Monoclinic Mn4FeNi5 from first principles

The starting structure is that of NiMn (P4/mmm), with 1/5 of the Mn replaced by Fe in one ordered arrangement.

Method
The DFT code relaxed the cell in PBEsol, with the DFT code's soft PAW datasets, plane waves to 420 eV, Gaussian smearing of 0.1 eV. That geometry also served for the hybrid HSE06. A copy was also relaxed with the machine-learned potential MACE-MPA-0.

Computing times, on virtual CPUs of a shared AMD EPYC server
Method | k-points | One run
PBEsol | 8×8×6 | 83 s on 2 CPUs
r2SCAN | 8×8×6 | 1.7 min on 2 CPUs
HSE06 | 8×8×6 | 1.7 min on 16 CPUs
HSEsol | 8×8×6 | 1.8 min on 16 CPUs
MACE-MPA-0 | n/a | under 1 s on 1 CPU
PBEsol+DMFT (w2dynamics) | 10×8×10 | not given
One run is the wall time to compute the 10-atom cell from scratch, at fixed geometry with those k-points, plus any analysis of its bands, orbitals and charges, which differs between methods. DMFT's k-points and times are for primitive cells, which can have fewer atoms, and one run covers its bands and all the iterations of its loop.

The formation energy's elemental references include antiferromagnetic fcc Mn. HSE06 tends to make a metal's bands too wide and its moments too large, so a GGA is often nearer to measurement. The density of states is a broadened average over interpolated bands, and can be 20% or more from the value at the Fermi level itself. Bulk Mn4FeNi5 was computed with parallel spins. At its relaxed geometry under PBEsol, one antiparallel start ends within 15 meV per magnetic atom, so the true order is left open.

Structure
The crystal is monoclinic (C2/m). Its primitive cell in extended XYZ format, in Å:
10
Lattice="5.9484 -2.0421 0.0355 5.9484 2.0421 0.0355 -1.2537 0 4.7891" pbc="T T T"
Mn 6.636 0 1.971
Mn 1.362 0 3.853
Mn 9.281 0 1.006
Mn 4.007 0 2.889
Fe 0 0 0
Ni -0.627 0 2.395
Ni 5.982 0 4.379
Ni 1.987 0 1.448
Ni 8.656 0 3.412
Ni 4.662 0 0.481

Stability
At 0 K, PBEsol finds almost no stiffness against one strain. In PBEsol it is unstable against its elements.

Properties
Property | PBEsol | HSE06 | MACE-MPA-0
Formation energy (eV/atom) | 0.069 | n/a | −0.028
Spin moment per atom (μB) | 2.07 | 2.41 | n/a
Volume per atom (Å³) | 11.65 | n/a | 12.48
Bulk modulus (GPa) | n/a | n/a | 153
Density of states at E_F (states/eV per atom) | 1.00 | 0.19 | n/a

It has no band gap in PBEsol, and the states at the Fermi level are mainly Ni d and Mn d. It has none in HSE06 or HSEsol either. r2SCAN in a DFT program disagrees on the formation energy, giving −0.227 eV/atom. Dynamical mean-field theory (PBEsol+DMFT in w2dynamics; U = 6.6 eV and J = 0.82 eV on Fe d; U = 6 eV and J = 0.76 eV on Mn d; U = 8.5 eV and J = 0.93 eV on Ni d) describes the paramagnet at 600 K. Such results depend on U and J. The paramagnet is a bad metal, in which d electrons of Mn and Fe scatter too strongly to form quasiparticles, so it has no mass enhancement. It has unscreened d moments of up to 3.5 μB.